Relaxed structures: HfZr2Rh2NiAl3

One point defect at a time was put into HfZr2Rh2NiAl3: Al vacancy (site 1 of 2); Rh vacancy; Hf-on-Rh antisite. The perfect cell has 27 atoms. Its lattice was held, and the atoms relaxed.

HfZr2Rh2NiAl3 (Cm), relaxed in r2SCAN:
{"group": "Cm", "cell": {"a": 7.064, "b": 12.174, "c": 3.474, "beta": 90.0}, "sites": [["Al", "2a", 0.147, 0.5, 0.5001], ["Al", "4b", 0.2796, 0.122, 0.5], ["Hf", "2a", 0.4977, 0.5, 0.0002], ["Ni", "2a", 0.4008, 0, 0.9998], ["Rh", "4b", 0.4031, 0.3347, 0.4997], ["Zr", "4b", 0.1056, 0.297, 0.0002]]}

HfZr2Rh2NiAl3 (Cm), relaxed in PBEsol:
{"group": "Cm", "cell": {"a": 7.028, "b": 12.112, "c": 3.453, "beta": 90.0}, "sites": [["Al", "2a", 0.1489, 0.5, 0.5], ["Al", "4b", 0.2787, 0.1234, 0.5], ["Hf", "2a", 0.4989, 0.5, 0.0002], ["Ni", "2a", 0.4007, 0, 0.9998], ["Rh", "4b", 0.4031, 0.3346, 0.4997], ["Zr", "4b", 0.1049, 0.2977, 0.0002]]}

A neutral Al vacancy (site 1 of 2) in HfZr2Rh2NiAl3 (Cm), 27-atom cell, relaxed in r2SCAN:
26
Lattice="-3.4741 6.0872 -3.5318 3.4741 6.0872 3.5318 3.4741 0 -7.0636" pbc="T T T"
Ni 0.21 6.087 -6.475
Ni 3.259 6.087 -6.505
Rh 1.721 1.984 -6.376
Rh 1.721 10.19 -6.376
Al 1.749 4.54 -5.438
Al 1.749 7.635 -5.438
Zr 3.516 2.413 -4.284
Zr 3.516 9.762 -4.284
Zr 0.003 2.433 -4.211
Zr 0.003 9.741 -4.211
Hf 0.053 6.087 -3.464
Hf 3.435 6.087 -3.455
Rh -1.74 4.034 -2.911
Rh -1.74 8.14 -2.911
Rh 1.764 4.036 -2.802
Rh 1.764 8.138 -2.802
Al 1.848 1.417 -2.003
Al 1.848 10.757 -2.003
Al 1.684 6.087 -0.984
Al 5.248 6.087 -0.999
Zr -0.025 3.568 -0.768
Zr -0.025 8.606 -0.768
Ni 3.459 6.087 0.733
Al 1.61 4.66 1.537
Al 1.61 7.514 1.537
Hf 3.449 6.087 3.495

A neutral Al vacancy (site 1 of 2) in HfZr2Rh2NiAl3 (Cm), 27-atom cell, relaxed in PBEsol:
26
Lattice="-3.453 6.0561 -3.5138 3.453 6.0561 3.5138 3.453 0 -7.0277" pbc="T T T"
Ni 0.212 6.056 -6.453
Ni 3.24 6.056 -6.467
Rh 1.706 1.976 -6.344
Rh 1.706 10.136 -6.344
Al 1.731 4.501 -5.407
Al 1.731 7.612 -5.407
Zr 3.499 2.39 -4.269
Zr 3.499 9.723 -4.269
Zr 0.003 2.416 -4.185
Zr 0.003 9.696 -4.185
Hf 3.412 6.056 -3.456
Hf 0.042 6.056 -3.435
Rh -1.732 4.008 -2.894
Rh -1.732 8.104 -2.894
Rh 1.757 4.016 -2.788
Rh 1.757 8.097 -2.788
Al 1.838 1.425 -1.985
Al 1.838 10.687 -1.985
Al 1.684 6.056 -0.992
Al 5.208 6.056 -1.011
Zr -0.032 3.569 -0.766
Zr -0.032 8.543 -0.766
Ni 3.443 6.056 0.73
Al 1.609 4.622 1.536
Al 1.609 7.49 1.536
Hf 3.436 6.056 3.488

A neutral Rh vacancy in HfZr2Rh2NiAl3 (Cm), 27-atom cell, relaxed in r2SCAN:
26
Lattice="-3.4741 6.0872 -3.5318 3.4741 6.0872 3.5318 3.4741 0 -7.0636" pbc="T T T"
Al 1.748 6.059 -8.089
Rh 1.74 10.21 -6.371
Ni -0.002 6.055 -6.348
Ni 3.458 6.127 -6.326
Al 1.755 4.628 -5.502
Al 1.675 7.586 -5.501
Zr 3.496 2.488 -4.339
Zr 3.462 9.642 -4.246
Hf -3.428 6.114 -3.492
Hf -0.017 6.053 -3.525
Hf 3.441 6.124 -3.492
Rh 1.724 4.072 -2.879
Rh -1.724 4.042 -2.825
Rh -1.668 8.102 -2.845
Rh 1.66 8.097 -2.846
Al 1.76 1.496 -2.007
Al 1.705 10.672 -1.976
Al 1.679 6.089 -1.033
Al 5.261 6.074 -1.027
Zr 3.461 3.659 -0.773
Zr 3.468 8.542 -0.813
Zr 0.021 3.557 -0.707
Zr -0.015 8.571 -0.7
Ni 3.495 6.086 0.661
Al 1.78 7.555 1.524
Al 1.754 4.639 1.572

A neutral Rh vacancy in HfZr2Rh2NiAl3 (Cm), 27-atom cell, relaxed in PBEsol:
26
Lattice="-3.453 6.0561 -3.5138 3.453 6.0561 3.5138 3.453 0 -7.0277" pbc="T T T"
Al 1.738 6.026 -8.061
Ni 0 6.021 -6.313
Ni 3.436 6.092 -6.292
Rh 1.73 10.154 -6.339
Al 1.745 4.579 -5.472
Al 1.664 7.564 -5.467
Zr 3.478 2.469 -4.314
Zr 3.44 9.598 -4.22
Hf -0.017 6.019 -3.518
Hf -3.407 6.086 -3.484
Hf 3.421 6.094 -3.479
Rh 1.715 4.051 -2.862
Rh -1.717 4.022 -2.813
Rh -1.652 8.062 -2.831
Rh 1.644 8.057 -2.831
Al 1.753 1.506 -1.993
Al 1.692 10.602 -1.96
Al 1.666 6.058 -1.041
Al 5.231 6.051 -1.039
Zr 3.441 3.654 -0.765
Zr 3.445 8.493 -0.804
Zr 0.021 3.544 -0.7
Zr -0.016 8.517 -0.688
Ni 3.474 6.06 0.657
Al 1.766 7.531 1.531
Al 1.746 4.6 1.569

A neutral Hf-on-Rh antisite in HfZr2Rh2NiAl3 (Cm), 27-atom cell, relaxed in r2SCAN:
27
Lattice="-3.4741 6.0872 -3.5318 3.4741 6.0872 3.5318 3.4741 0 -7.0636" pbc="T T T"
Al 1.722 6.094 -8.192
Hf 1.772 1.918 -6.368
Ni 3.295 6.15 -6.383
Rh 1.733 10.324 -6.375
Ni 0.172 6.118 -6.304
Al 1.733 4.53 -5.502
Al 1.719 7.697 -5.451
Zr 3.459 9.723 -4.289
Zr 3.573 2.489 -4.206
Hf -3.323 5.989 -3.642
Hf 3.312 6.037 -3.536
Hf 0.007 6.108 -3.527
Rh 1.696 4.039 -2.853
Rh -1.72 8.112 -2.857
Rh -1.694 4.023 -2.844
Rh 1.705 8.11 -2.832
Al 1.805 1.465 -1.992
Al 1.85 10.691 -2.019
Al 1.626 6.11 -0.991
Al 5.325 6.065 -0.908
Zr 0.052 3.618 -0.773
Zr -0.039 8.621 -0.769
Zr 3.452 3.696 -0.71
Zr 3.421 8.458 -0.695
Ni 3.47 6.022 0.697
Al 1.636 4.649 1.536
Al 1.666 7.499 1.502

A neutral Hf-on-Rh antisite in HfZr2Rh2NiAl3 (Cm), 27-atom cell, relaxed in PBEsol:
27
Lattice="-3.453 6.0561 -3.5138 3.453 6.0561 3.5138 3.453 0 -7.0277" pbc="T T T"
Al 1.703 6.065 -8.086
Ni 3.411 6.109 -6.362
Hf 1.761 1.983 -6.342
Ni 0.023 6.084 -6.272
Rh 1.721 10.199 -6.348
Al 1.72 4.593 -5.49
Al 1.714 7.581 -5.453
Zr 3.408 9.681 -4.265
Zr 3.53 2.463 -4.182
Hf -3.336 5.968 -3.564
Hf 3.351 6.021 -3.54
Hf -0.015 6.073 -3.506
Rh 1.704 4.034 -2.862
Rh -1.699 4.015 -2.803
Rh -1.721 8.064 -2.83
Rh 1.705 8.06 -2.834
Al 1.718 1.494 -1.956
Al 1.766 10.596 -1.979
Al 5.219 6.034 -0.974
Al 1.703 6.076 -1.038
Zr 0.071 3.662 -0.755
Zr 3.434 3.62 -0.725
Zr -0.021 8.523 -0.742
Zr 3.401 8.463 -0.707
Ni 3.463 5.987 0.687
Al 1.69 4.575 1.547
Al 1.737 7.496 1.508
